Crystal record: TaNb2W4Mo (R-3m)

The starting structure is that of TaW3 (Fm-3m), with 1/2 of the Ta replaced by Mo and 1/3 of the W replaced by Nb in one ordered arrangement.

How was it computed?
The geometry is from r2SCAN (500 eV cutoff) under symmetry constraints. Values from the hybrid HSE06, PBEsol and the machine-learned potential MACE-MPA-0 follow a separate relaxation.

Computing times, on virtual CPUs of a shared AMD EPYC server
Method | k-points | One run
r2SCAN | 10×10×10 | 1.7 min on 1 CPU
PBEsol | 10×10×10 | 56 s on 1 CPU
r2SCAN (second run) | 10×10×10 | 58 s on 1 CPU
HSE12s | 8×8×8 | 58 s on 8 CPUs
HSE06 | 8×8×8 | 48 s on 8 CPUs
MACE-MPA-0 | n/a | under 1 s on 1 CPU
One run is the wall time to compute the 8-atom cell from scratch, at fixed geometry with those k-points, plus any analysis of its bands, orbitals and charges, which differs between methods.

HSE06 tends to make a metal's bands too wide and its moments too large, so a GGA is often nearer to measurement. The density of states is a broadened average over interpolated bands, and can be 20% or more from the value at the Fermi level itself.

Where are the atoms?
Trigonal, R-3m (No. 166, hexagonal axes), with a = 4.545 Å, c = 22.166 Å
Nb 6c (0, 0, 0.3770)
Mo 3b (0, 0, 1/2)
Ta 3a (0, 0, 0)
W 6c (0, 0, 0.1267), 6c (0, 0, 0.2482)

What is known of its stability?
At 0 K, PBEsol finds no imaginary vibration at the zone centre.

What does the calculation predict?
Property | r2SCAN | HSE06 | PBEsol | MACE-MPA-0
Formation energy (eV/atom) | −0.058 | −0.057 | −0.065 | −0.065
Volume per atom (Å³) | 16.52 | 16.39 | 16.23 | 16.76
Bulk modulus (GPa) | 260 | 268 | 266 | 299
Density of states at E_F (states/eV per atom) | 0.47 | 0.46 | 0.49 | n/a
Shear modulus (GPa) | 104 | 94 | 110 | 105
Debye temperature from elasticity (K) | 344 | 328 | 352 | 348
Highest phonon at Γ (cm⁻¹) | n/a | 255 | 249 | 228

It has no band gap in r2SCAN. It has none in HSE12s or HSE06 either.